Relaxed structures: GeWO5

In GeWO5, every Ge atom was replaced by Si, Ti, Nb or Hf. Each began in the structure of GeWO5, and the atoms and the lattice relaxed within its symmetry.

SiWO5 (I4mm), unstable to distortion according to a learned potential, relaxed in r2SCAN (VASP):
{"group": "I4mm", "cell": {"a": 4.916, "c": 8.536}, "sites": [["O", "2a", 0, 0, 0.0079], ["O", "8c", 0.2399, 0.2399, 0.2475], ["Si", "2a", 0, 0, 0.205], ["W", "2a", 0, 0, 0.7971]]}

NbWO5 (I4mm), unstable to distortion according to a learned potential, relaxed in r2SCAN (VASP):
{"group": "I4mm", "cell": {"a": 5.249, "c": 9.34}, "sites": [["Nb", "2a", 0, 0, 0.2006], ["O", "2a", 0, 0, 0.9963], ["O", "8c", 0.2464, 0.2464, 0.7508], ["W", "2a", 0, 0, 0.7997]]}

SiWO5 (I4mm), held on the lattice of GeWO5, relaxed in r2SCAN (VASP):
{"group": "I4mm", "cell": {"a": 5.06, "c": 8.812}, "sites": [["O", "2a", 0, 0, 0.0063], ["O", "8c", 0.2413, 0.2413, 0.2481], ["Si", "2a", 0, 0, 0.2035], ["W", "2a", 0, 0, 0.7976]]}

SiWO5 (I4mm), held on the lattice of GeWO5, relaxed in PBE (VASP):
{"group": "I4mm", "cell": {"a": 5.104, "c": 8.895}, "sites": [["O", "2a", 0, 0, 0.0057], ["O", "8c", 0.2416, 0.2416, 0.2483], ["Si", "2a", 0, 0, 0.2034], ["W", "2a", 0, 0, 0.7975]]}
